Relaxed structures: Ni6Ga2Al

In Ni6Ga2Al, every Al atom was replaced by Zn, Cd or In. Each began in the structure of Ni6Ga2Al, and the atoms and the lattice relaxed within its symmetry.

Ni6Ga2Zn (C2/m), unstable to distortion according to a learned potential, relaxed in PBEsol:
{"group": "C2/m", "cell": {"a": 4.361, "b": 12.591, "c": 4.208, "beta": 118.01}, "sites": [["Ga", "4g", 0, 0.1661, 0], ["Ni", "4i", 0.1664, 0.5, 0.8358], ["Ni", "8j", 0.1668, 0.3346, 0.3329], ["Zn", "2c", 0, 0, 0.5]]}

Ni6Ga2Cd (C2/m), unstable to distortion according to a learned potential, relaxed in PBEsol:
{"group": "C2/m", "cell": {"a": 4.362, "b": 12.841, "c": 4.37, "beta": 118.07}, "sites": [["Cd", "2c", 0, 0, 0.5], ["Ga", "4g", 0, 0.1635, 0], ["Ni", "4i", 0.1625, 0.5, 0.8377], ["Ni", "8j", 0.1547, 0.3274, 0.3235]]}

Ni6Ga2In (C2/m), unstable to distortion according to a learned potential, relaxed in PBEsol:
{"group": "C2/m", "cell": {"a": 4.36, "b": 12.932, "c": 4.388, "beta": 118.26}, "sites": [["Ga", "4g", 0, 0.1647, 0], ["In", "2c", 0, 0, 0.5], ["Ni", "4i", 0.1655, 0.5, 0.8392], ["Ni", "8j", 0.1559, 0.3271, 0.3248]]}

Ni6Ga2In (C2/m), held on the lattice of Ni6Ga2Al, relaxed in r2SCAN:
{"group": "C2/m", "cell": {"a": 4.419, "b": 12.564, "c": 4.176, "beta": 117.43}, "sites": [["Ga", "4g", 0, 0.1656, 0], ["In", "2c", 0, 0, 0.5], ["Ni", "4i", 0.1612, 0.5, 0.8339], ["Ni", "8j", 0.158, 0.3299, 0.3277]]}

Ni6Ga2In (C2/m), held on the lattice of Ni6Ga2Al, relaxed in PBEsol:
{"group": "C2/m", "cell": {"a": 4.398, "b": 12.564, "c": 4.181, "beta": 117.6}, "sites": [["Ga", "4g", 0, 0.1655, 0], ["In", "2c", 0, 0, 0.5], ["Ni", "4i", 0.1615, 0.5, 0.834], ["Ni", "8j", 0.1581, 0.3299, 0.3277]]}
